Crystal record: Ho2Gd2B2C3 (Pbam)

The starting structure is that of Ho4C5 (Pbam), with the Ho on one of its sites replaced by Gd, and the C on one of its sites replaced by B.

VASP relaxed the atoms and the lattice in PBE+U, with PBE PAW potentials (B, C, Gd, Ho_3), a 520 eV cutoff, Gaussian smearing of 0.1 eV, U = 6 eV on Gd f and 4×2×7 k-points along the computed cell's own vectors. The spins are collinear and spin–orbit coupling is left out, so no moment has an orbital part. An atom's moment is the part within a sphere round it, so the atoms' moments needn't add up to the cell's. In a test, a search of spin orders like the one below ended with antiparallel spins for three in four known antiferromagnets, and with parallel ones for seven in eight ferromagnets.

Computing times, on virtual CPUs of a shared server
Method | k-points | Work | Runs | Total CPU time
PBE+U (VASP) | 4×2×7 | 1 cell of 18 atoms, relaxed | 5 | 7 h
A total includes any relaxation, mostly from another method's geometry, and further runs for band edges, spin states, other properties or references, whose cells and meshes can differ.

The 4f electrons of Ho are frozen in the core, as in Ho³⁺, so no computed moment includes theirs. By Hund's rules the free ion has 10 μB, from spin and orbit together, and a crystal's field can lower that. The PBE+U formation energy is against the pure elements, each relaxed by the same method, and has no fitted corrections. In a test on known compounds, such values lay typically 0.05 eV per atom from measured enthalpies, and over 0.18 in one case of ten. It doesn't show whether the crystal is stable against other compounds.

The crystal is orthorhombic, Pbam (No. 55), with a = 6.757 Å, b = 12.501 Å, c = 3.647 Å. These and the sites are of the conventional cell, and the computed one has 18 atoms.

Element | Site | Position | Spin moment in PBE+U, without the 4f electrons of Ho (μB)
B | 4g | 0.0930, 0.3404, 0 | −0.01
C | 2b | 0, 0, 1/2 | −0.07
C | 4g | 0.1611, 0.2326, 0 | −0.02
Gd | 4g | 0.2432, 0.0404, 0 | 6.90
Ho | 4h | 0.4031, 0.2992, 1/2 | 0.03

Net spin moment of the 18-atom cell, without the 4f electrons of Ho: PBE+U gives 28.77 μB
Formation energy: PBE+U gives −0.264 eV/atom
Volume: PBE+U gives 17.12 Å³ per atom

In PBE+U the state given has parallel spins, and no gap or one of under 0.1 eV. Its spins started with sizes of 7 μB on Gd. The crystal was first relaxed from a start with parallel spins, and two other patterns of signs were then tried at that geometry. The first state is the one given. The nearest other had antiparallel spins that cancel, and lay within 1 meV per atom of Gd of it, above or below. So small a difference leaves the true order open. The relaxation kept the symmetry of the atoms and their starting spins. Any distortions of under 0.02 Å were then averaged out.